Relaxed structures: Ga2AlB2As5

In Ga2AlB2As5, one Ga atom in 6 (site 2 of 2) was replaced by Ge, Cd or Sn. All runs used one cell of 30 atoms, in which the atoms and the lattice relaxed.

Ga2AlB2As5 (started in R3m), relaxed in HSE06 (VASP):
{"group": "Cm", "cell": {"a": 6.503, "b": 3.754, "c": 15.717, "beta": 97.94}, "sites": [["Al", "2a", 0.1, 0.5, 0.7999], ["As", "2a", 0.0477, 0.5, 0.6432], ["As", "2a", 0.1414, 0, 0.4246], ["As", "2a", 0.2504, 0.5, 0.2513], ["As", "2a", 0.3592, 0, 0.0774], ["As", "2a", 0.4537, 0.5, 0.861], ["B", "2a", 0.2946, 0.5, 0.3838], ["B", "2a", 0.4034, 0, 0.2102], ["Ga", "2a", 0.0057, 0, 0.0168], ["Ga", "2a", 0.1939, 0, 0.5818]]}

Ge substituting for Ga (site 2 of 2) in Ga2AlB2As5 (R3m), 1 in 6, relaxed in r2SCAN (our DFT code):
30
Lattice="-5.6447 -3.259 0.0115 0.003 -6.523 0.0058 1.8576 1.0725 15.6071" pbc="T T T"
Ga -3.767 -6.524 0.297
Ga -1.886 -3.264 0.291
Ga -0.008 -0.005 0.278
As -0.004 -4.355 1.215
As -3.771 -4.349 1.221
As -1.886 -1.089 1.215
B -0.001 -4.362 3.287
B -3.775 -4.343 3.293
B -1.876 -1.083 3.287
As -1.878 -5.441 3.917
As -3.774 -2.179 3.917
As -0.003 -2.17 3.912
B -1.886 -5.433 5.985
B -3.756 -2.169 5.982
B 0 -2.181 5.979
As -3.762 -6.525 6.612
As -1.884 -3.26 6.606
As 0.002 0.001 6.554
Ga -3.778 -6.534 9.047
Ga -1.899 -3.269 9.041
Ge -0.025 -0.014 9.08
As -3.768 -4.365 10.071
As -0.017 -4.344 10.065
As -1.917 -1.107 10.079
Al -3.79 -4.355 12.532
Al -0.019 -4.369 12.526
Al -1.895 -1.094 12.533
As -1.905 -5.443 13.468
As -3.779 -2.182 13.461
As -0.018 -2.192 13.462

Ge substituting for Ga (site 2 of 2) in Ga2AlB2As5 (R3m), 1 in 6, relaxed in PBEsol (our DFT code):
30
Lattice="-5.6135 -3.2409 0.0129 0.0023 -6.4859 0.0065 1.8444 1.0649 15.5963" pbc="T T T"
Ga -3.749 -6.489 0.304
Ga -1.878 -3.248 0.297
Ga -0.011 -0.006 0.285
As -3.752 -4.326 1.243
As -0.006 -4.331 1.236
As -1.878 -1.084 1.237
B -3.755 -4.32 3.307
B -0.002 -4.337 3.3
B -1.869 -1.079 3.301
As -1.869 -5.41 3.918
As -3.754 -2.167 3.917
As -0.004 -2.158 3.912
B -1.877 -5.402 5.982
B -3.736 -2.157 5.979
B -0.001 -2.17 5.975
As 0.001 0.001 6.535
As -3.742 -6.488 6.588
As -1.874 -3.242 6.581
Ga -3.758 -6.497 9.017
Ga -1.89 -3.251 9.011
Ge -0.025 -0.015 9.056
As -3.744 -4.343 10.057
As -0.017 -4.316 10.05
As -1.91 -1.103 10.065
Al -3.773 -4.329 12.515
Al -0.02 -4.348 12.508
Al -1.883 -1.087 12.517
As -1.898 -5.411 13.473
As -3.757 -2.169 13.468
As -0.019 -2.183 13.467

Ge substituting for Ga (site 2 of 2) in Ga2AlB2As5 (R3m), 1 in 6, relaxed in HSE06 (VASP):
30
Lattice="-5.6215 -3.2455 0.0363 -0.0001 -6.4909 0.0181 1.7986 1.0384 15.6092" pbc="T T T"
Ga -3.774 -6.504 0.318
Ga -1.898 -3.262 0.3
Ga -0.029 -0.017 0.288
As -0.021 -4.34 1.24
As -1.897 -1.095 1.239
As -3.77 -4.339 1.258
B -3.768 -4.333 3.326
B -0.015 -4.342 3.308
B -1.884 -1.088 3.305
As -1.883 -5.42 3.942
As -3.767 -2.175 3.941
As -0.014 -2.166 3.924
B -1.883 -5.407 6.007
B -3.743 -2.161 6.002
B -0.003 -2.172 5.989
As -3.751 -6.495 6.63
As -1.879 -3.246 6.612
As 0.003 0.002 6.558
Ga -1.918 -3.265 9.047
Ga -3.786 -6.52 9.065
Ge -0.058 -0.033 9.071
As -3.783 -4.353 10.088
As -0.04 -4.345 10.07
As -1.928 -1.113 10.1
Al -3.833 -4.36 12.548
Al -0.071 -4.385 12.53
Al -1.945 -1.123 12.549
As -1.953 -5.444 13.49
As -3.816 -2.203 13.5
As -0.069 -2.215 13.471

Cd substituting for Ga (site 2 of 2) in Ga2AlB2As5 (R3m), 1 in 6, spin-polarized, relaxed in r2SCAN (our DFT code):
30
Lattice="-5.6332 -3.2523 0 0.0002 -6.505 0 1.8777 1.0841 15.7843" pbc="T T T"
Ga -3.75 -6.508 0.272
Ga -1.878 -3.246 0.272
Ga -0.005 -0.003 0.261
As -3.759 -4.335 1.217
As 0 -4.341 1.217
As -1.874 -1.082 1.23
B -3.755 -4.337 3.286
B 0 -4.336 3.286
B -1.878 -1.084 3.294
As -1.89 -5.413 3.941
As -3.743 -2.161 3.94
As 0 -2.183 3.941
B -1.87 -5.424 6.006
B -3.764 -2.173 6.006
B 0.001 -2.16 6.006
As 0 0 6.575
As -3.755 -6.505 6.687
As -1.878 -3.252 6.687
Cd 0.001 0.001 9.094
Ga -3.755 -6.505 9.173
Ga -1.878 -3.252 9.173
As -3.675 -4.383 10.25
As 0 -4.244 10.25
As -1.957 -1.13 10.249
Al -3.733 -4.351 12.674
Al -0.002 -4.31 12.674
Al -1.898 -1.096 12.674
As -1.862 -5.43 13.641
As -3.771 -2.177 13.633
As 0 -2.151 13.641

Cd substituting for Ga (site 2 of 2) in Ga2AlB2As5 (R3m), 1 in 6, spin-polarized, relaxed in PBEsol (our DFT code):
30
Lattice="-5.6007 -3.2335 0.0001 0.0005 -6.468 0 1.8667 1.0777 15.7842" pbc="T T T"
Ga -3.728 -6.471 0.279
Ga -1.867 -3.228 0.279
Ga -0.005 -0.003 0.263
As -3.738 -4.309 1.238
As 0 -4.317 1.238
As -1.862 -1.075 1.253
B -3.735 -4.311 3.302
B 0 -4.313 3.302
B -1.866 -1.077 3.311
As -1.879 -5.382 3.944
As 0 -2.17 3.944
As -3.722 -2.149 3.944
B -1.862 -5.392 6.006
B -3.74 -2.159 6.006
B 0.001 -2.151 6.006
As 0 0 6.562
As -3.734 -6.468 6.671
As -1.867 -3.234 6.671
Cd 0.001 0.001 9.071
Ga -3.733 -6.468 9.154
Ga -1.867 -3.233 9.154
As -3.663 -4.353 10.238
As 0 -4.23 10.238
As -1.936 -1.118 10.237
Al -3.71 -4.329 12.662
Al -0.003 -4.283 12.662
Al -1.888 -1.09 12.662
As -3.751 -2.166 13.643
As -1.85 -5.4 13.655
As 0 -2.137 13.655

Cd substituting for Ga (site 2 of 2) in Ga2AlB2As5 (R3m), 1 in 6, spin-polarized, relaxed in HSE06 (VASP):
30
Lattice="-5.6142 -3.2413 -0.0007 -0.0007 -6.4815 -0.0004 1.8729 1.0813 15.8159" pbc="T T T"
Ga -3.739 -6.485 0.282
Ga -1.872 -3.235 0.283
Ga -0.006 -0.003 0.271
As -3.747 -4.319 1.232
As -0.001 -4.325 1.232
As -1.868 -1.078 1.246
B -3.743 -4.321 3.3
B 0 -4.321 3.301
B -1.871 -1.08 3.309
As -1.883 -5.394 3.944
As -3.731 -2.154 3.944
As 0 -2.174 3.944
B -1.865 -5.404 6.008
B -3.75 -2.165 6.008
B 0.001 -2.153 6.009
As 0.001 0 6.576
As -3.743 -6.482 6.679
As -1.871 -3.24 6.68
Cd 0.002 0.001 9.098
Ga -3.742 -6.482 9.169
Ga -1.871 -3.24 9.169
As -3.661 -4.368 10.275
As 0 -4.227 10.275
As -1.95 -1.126 10.275
Al -3.719 -4.336 12.703
Al -0.001 -4.293 12.704
Al -1.89 -1.091 12.703
As -1.854 -5.41 13.676
As -3.757 -2.169 13.666
As 0.001 -2.141 13.676

Sn substituting for Ga (site 2 of 2) in Ga2AlB2As5 (R3m), 1 in 6, relaxed in r2SCAN (our DFT code):
30
Lattice="-5.6858 -3.2827 0.0108 0.0003 -6.5659 0.0054 1.8727 1.0812 15.6507" pbc="T T T"
Ga -3.794 -6.57 0.315
Ga -1.901 -3.284 0.31
Ga -0.01 -0.006 0.298
As -3.798 -4.378 1.219
As -0.005 -4.383 1.213
As -1.898 -1.096 1.22
B -3.797 -4.376 3.294
B -0.003 -4.384 3.289
B -1.895 -1.094 3.292
As -1.904 -5.47 3.904
As -3.79 -2.188 3.905
As -0.003 -2.197 3.899
B -1.916 -5.46 5.971
B -3.773 -2.178 5.971
B 0 -2.212 5.966
As 0.001 0.001 6.472
As -3.791 -6.568 6.605
As -1.897 -3.282 6.599
Ga -1.911 -3.291 9.048
Ga -3.805 -6.575 9.053
Sn -0.022 -0.013 9.094
As -3.692 -4.451 10.148
As -0.014 -4.255 10.143
As -2.028 -1.171 10.152
Al -3.805 -4.394 12.607
Al -0.022 -4.381 12.602
Al -1.924 -1.111 12.607
As -1.911 -5.486 13.524
As -3.817 -2.204 13.52
As -0.02 -2.195 13.518

Sn substituting for Ga (site 2 of 2) in Ga2AlB2As5 (R3m), 1 in 6, relaxed in PBEsol (our DFT code):
30
Lattice="-5.6544 -3.2646 0.0123 -0.001 -6.5275 0.0061 1.8593 1.0735 15.6511" pbc="T T T"
Ga -3.777 -6.534 0.322
Ga -1.894 -3.266 0.316
Ga -0.012 -0.007 0.302
As -3.78 -4.355 1.241
As -0.008 -4.359 1.235
As -1.89 -1.091 1.241
B -3.779 -4.353 3.309
B -0.006 -4.359 3.302
B -1.887 -1.089 3.307
As -1.895 -5.44 3.908
As -3.771 -2.177 3.908
As -0.005 -2.184 3.902
B -1.906 -5.43 5.972
B -3.754 -2.167 5.972
B -0.002 -2.198 5.966
As 0.001 0 6.462
As -3.771 -6.53 6.584
As -1.887 -3.264 6.577
Ga -3.784 -6.536 9.026
Ga -1.899 -3.272 9.02
Sn -0.019 -0.011 9.087
As -3.66 -4.43 10.145
As -0.013 -4.218 10.139
As -2.024 -1.168 10.145
Al -3.79 -4.372 12.6
Al -0.027 -4.359 12.594
Al -1.915 -1.105 12.598
As -1.905 -5.456 13.541
As -3.799 -2.193 13.534
As -0.024 -2.185 13.535

Sn substituting for Ga (site 2 of 2) in Ga2AlB2As5 (R3m), 1 in 6, relaxed in HSE06 (VASP):
30
Lattice="-5.6595 -3.2675 0.0339 -0.0014 -6.5326 0.017 1.8163 1.0487 15.6811" pbc="T T T"
Ga -3.796 -6.548 0.336
Ga -1.911 -3.279 0.319
Ga -0.028 -0.016 0.298
As -0.021 -4.369 1.238
As -1.906 -1.1 1.244
As -3.795 -4.366 1.255
B -3.79 -4.362 3.326
B -0.014 -4.367 3.309
B -1.897 -1.095 3.311
As -1.904 -5.449 3.933
As -3.782 -2.184 3.933
As -0.012 -2.189 3.916
B -1.906 -5.435 5.998
B -3.76 -2.171 5.997
B -0.002 -2.198 5.981
As 0.003 0.002 6.492
As -3.775 -6.536 6.635
As -1.89 -3.266 6.618
Ga -3.81 -6.554 9.088
Ga -1.923 -3.287 9.071
Sn -0.051 -0.03 9.113
As -3.699 -4.437 10.19
As -0.034 -4.251 10.173
As -2.04 -1.178 10.191
Al -3.842 -4.402 12.646
Al -0.075 -4.392 12.629
Al -1.967 -1.136 12.642
As -1.954 -5.485 13.575
As -3.85 -2.223 13.574
As -0.07 -2.215 13.558
